Relaxed structures: BaSe

One point defect at a time was put into BaSe: Se vacancy; Se interstitial; O interstitial. The perfect cell has 32 atoms. Its lattice was held, and the atoms relaxed.

A neutral Se vacancy in BaSe (Fm-3m), 32-atom cell, spin-polarized, relaxed in PBEsol (Quantum ESPRESSO):
{"group": "Im-3m", "cell": {"a": 13.115}, "sites": [["Ba", "8c", 0.25, 0.25, 0.25], ["Ba", "12d", 0, 0.25, 0.5], ["Ba", "12e", 0, 0, 0.2551], ["Se", "6b", 0, 0, 0.5], ["Se", "24h", 0, 0.2489, 0.2489]]}

A neutral Se interstitial in BaSe (Fm-3m), 32-atom cell, relaxed in PBEsol (Quantum ESPRESSO):
{"group": "Fmmm", "cell": {"a": 13.115, "b": 18.548, "c": 18.548}, "sites": [["Ba", "8i", 0, 0, 0.1555], ["Ba", "8i", 0, 0, 0.3779], ["Ba", "16k", 0.25, 0.1289, 0.25], ["Ba", "16m", 0, 0.248, 0.3759], ["Ba", "16o", 0.2446, 0.1204, 0], ["Se", "4a", 0, 0, 0], ["Se", "8h", 0, 0.1232, 0.5], ["Se", "8h", 0, 0.1387, 0], ["Se", "16j", 0.25, 0.25, 0.1222], ["Se", "16m", 0, 0.1319, 0.2548], ["Se", "16n", 0.2479, 0, 0.369]]}

A neutral O interstitial in BaSe (Fm-3m), 32-atom cell, relaxed in PBEsol (Quantum ESPRESSO):
{"group": "R3m", "cell": {"a": 18.548, "c": 11.358}, "sites": [["Ba", "3a", 0, 0, 0.2551], ["Ba", "9b", 0.0877, 0.1754, 0.9271], ["Ba", "9b", 0.1604, 0.0802, 0.5873], ["Ba", "9b", 0.1674, 0.3348, 0.5845], ["Ba", "18c", 0.0011, 0.2512, 0.2532], ["O", "3a", 0, 0, 0.618], ["Se", "3a", 0, 0, 0.78], ["Se", "9b", 0.0854, 0.1709, 0.4151], ["Se", "9b", 0.1653, 0.0826, 0.0855], ["Se", "9b", 0.169, 0.338, 0.088], ["Se", "18c", 0.0016, 0.25, 0.7525]]}
